Relaxed structures: LaAg

In LaAg, one Ag atom in 16 was replaced by Pd or In. All runs used one cell of 32 atoms, in which the atoms and the lattice relaxed.

LaAg (Pm-3m), relaxed in r2SCAN (our DFT code):
{"group": "Pm-3m", "cell": {"a": 3.815}, "sites": [["Ag", "1b", 0.5, 0.5, 0.5], ["La", "1a", 0, 0, 0]]}

LaAg (Pm-3m), relaxed in SG4 (VASP):
{"group": "Pm-3m", "cell": {"a": 3.753}, "sites": [["Ag", "1b", 0.5, 0.5, 0.5], ["La", "1a", 0, 0, 0]]}

LaAg (Pm-3m), relaxed in r2SCAN+SOC (our DFT code):
{"group": "Pm-3m", "cell": {"a": 3.814}, "sites": [["Ag", "1b", 0.5, 0.5, 0.5], ["La", "1a", 0, 0, 0]]}

LaAg (Pm-3m), relaxed in HSE06 (our DFT code):
{"group": "Pm-3m", "cell": {"a": 3.84}, "sites": [["Ag", "1b", 0.5, 0.5, 0.5], ["La", "1a", 0, 0, 0]]}

LaAg (Pm-3m), relaxed in optB88-vdW (CP2K):
{"group": "Pm-3m", "cell": {"a": 3.838}, "sites": [["Ag", "1b", 0.5, 0.5, 0.5], ["La", "1a", 0, 0, 0]]}

Pd substituting for Ag in LaAg (Pm-3m), 1 in 16, relaxed in r2SCAN (our DFT code):
{"group": "Fm-3m", "cell": {"a": 15.225}, "sites": [["Ag", "4b", 0, 0, 0.5], ["Ag", "8c", 0.25, 0.25, 0.25], ["Ag", "24d", 0, 0.25, 0.25], ["Ag", "24e", 0, 0, 0.2565], ["La", "32f", 0.1211, 0.1211, 0.1211], ["La", "32f", 0.1266, 0.1266, 0.3734], ["Pd", "4a", 0, 0, 0]]}

Pd substituting for Ag in LaAg (Pm-3m), 1 in 16, relaxed in PBEsol (our DFT code):
{"group": "Fm-3m", "cell": {"a": 14.975}, "sites": [["Ag", "4b", 0, 0, 0.5], ["Ag", "8c", 0.25, 0.25, 0.25], ["Ag", "24d", 0, 0.25, 0.25], ["Ag", "24e", 0, 0, 0.257], ["La", "32f", 0.1205, 0.1205, 0.1205], ["La", "32f", 0.1268, 0.1268, 0.3732], ["Pd", "4a", 0, 0, 0]]}

Pd substituting for Ag in LaAg (Pm-3m), 1 in 16, relaxed in SG4 (VASP):
{"group": "Fm-3m", "cell": {"a": 14.975}, "sites": [["Ag", "4b", 0, 0, 0.5], ["Ag", "8c", 0.25, 0.25, 0.25], ["Ag", "24d", 0, 0.25, 0.25], ["Ag", "24e", 0, 0, 0.2567], ["La", "32f", 0.1206, 0.1206, 0.1206], ["La", "32f", 0.1268, 0.1268, 0.3732], ["Pd", "4a", 0, 0, 0]]}

Pd substituting for Ag in LaAg (Pm-3m), 1 in 16, relaxed in r2SCAN+SOC (our DFT code):
{"group": "Fm-3m", "cell": {"a": 15.218}, "sites": [["Ag", "4b", 0, 0, 0.5], ["Ag", "8c", 0.25, 0.25, 0.25], ["Ag", "24d", 0, 0.25, 0.25], ["Ag", "24e", 0, 0, 0.2567], ["La", "32f", 0.1211, 0.1211, 0.1211], ["La", "32f", 0.1266, 0.1266, 0.3734], ["Pd", "4a", 0, 0, 0]]}

Pd substituting for Ag in LaAg (Pm-3m), 1 in 16, relaxed in HSE06 (our DFT code):
{"group": "Fm-3m", "cell": {"a": 15.32}, "sites": [["Ag", "4b", 0, 0, 0.5], ["Ag", "8c", 0.25, 0.25, 0.25], ["Ag", "24d", 0, 0.25, 0.25], ["Ag", "24e", 0, 0, 0.2555], ["La", "32f", 0.1213, 0.1213, 0.1213], ["La", "32f", 0.1263, 0.1263, 0.3737], ["Pd", "4a", 0, 0, 0]]}

Pd substituting for Ag in LaAg (Pm-3m), 1 in 16, relaxed in optB88-vdW (CP2K):
{"group": "Fm-3m", "cell": {"a": 15.317}, "sites": [["Ag", "4b", 0, 0, 0.5], ["Ag", "8c", 0.25, 0.25, 0.25], ["Ag", "24d", 0, 0.25, 0.25], ["Ag", "24e", 0, 0, 0.2564], ["La", "32f", 0.1211, 0.1211, 0.1211], ["La", "32f", 0.1266, 0.1266, 0.3734], ["Pd", "4a", 0, 0, 0]]}

In substituting for Ag in LaAg (Pm-3m), 1 in 16, relaxed in r2SCAN (our DFT code):
{"group": "Fm-3m", "cell": {"a": 15.3}, "sites": [["Ag", "4b", 0, 0, 0.5], ["Ag", "8c", 0.25, 0.25, 0.25], ["Ag", "24d", 0, 0.25, 0.25], ["Ag", "24e", 0, 0, 0.2459], ["In", "4a", 0, 0, 0], ["La", "32f", 0.124, 0.124, 0.376], ["La", "32f", 0.1275, 0.1275, 0.1275]]}

In substituting for Ag in LaAg (Pm-3m), 1 in 16, relaxed in PBEsol (our DFT code):
{"group": "Fm-3m", "cell": {"a": 15.044}, "sites": [["Ag", "4b", 0, 0, 0.5], ["Ag", "8c", 0.25, 0.25, 0.25], ["Ag", "24d", 0, 0.25, 0.25], ["Ag", "24e", 0, 0, 0.2445], ["In", "4a", 0, 0, 0], ["La", "32f", 0.1237, 0.1237, 0.3763], ["La", "32f", 0.1279, 0.1279, 0.1279]]}

In substituting for Ag in LaAg (Pm-3m), 1 in 16, relaxed in SG4 (VASP):
{"group": "Fm-3m", "cell": {"a": 15.047}, "sites": [["Ag", "4b", 0, 0, 0.5], ["Ag", "8c", 0.25, 0.25, 0.25], ["Ag", "24d", 0, 0.25, 0.25], ["Ag", "24e", 0, 0, 0.2445], ["In", "4a", 0, 0, 0], ["La", "32f", 0.1238, 0.1238, 0.3762], ["La", "32f", 0.1279, 0.1279, 0.1279]]}

In substituting for Ag in LaAg (Pm-3m), 1 in 16, relaxed in r2SCAN+SOC (our DFT code):
{"group": "Fm-3m", "cell": {"a": 15.296}, "sites": [["Ag", "4b", 0, 0, 0.5], ["Ag", "8c", 0.25, 0.25, 0.25], ["Ag", "24d", 0, 0.25, 0.25], ["Ag", "24e", 0, 0, 0.2462], ["In", "4a", 0, 0, 0], ["La", "32f", 0.1241, 0.1241, 0.3759], ["La", "32f", 0.1274, 0.1274, 0.1274]]}

In substituting for Ag in LaAg (Pm-3m), 1 in 16, relaxed in HSE06 (our DFT code):
{"group": "Fm-3m", "cell": {"a": 15.393}, "sites": [["Ag", "4b", 0, 0, 0.5], ["Ag", "8c", 0.25, 0.25, 0.25], ["Ag", "24d", 0, 0.25, 0.25], ["Ag", "24e", 0, 0, 0.2461], ["In", "4a", 0, 0, 0], ["La", "32f", 0.1243, 0.1243, 0.3757], ["La", "32f", 0.1271, 0.1271, 0.1271]]}

In substituting for Ag in LaAg (Pm-3m), 1 in 16, relaxed in optB88-vdW (CP2K):
{"group": "Fm-3m", "cell": {"a": 15.386}, "sites": [["Ag", "4b", 0, 0, 0.5], ["Ag", "8c", 0.25, 0.25, 0.25], ["Ag", "24d", 0, 0.25, 0.25], ["Ag", "24e", 0, 0, 0.2465], ["In", "4a", 0, 0, 0], ["La", "32f", 0.1242, 0.1242, 0.3758], ["La", "32f", 0.127, 0.127, 0.127]]}
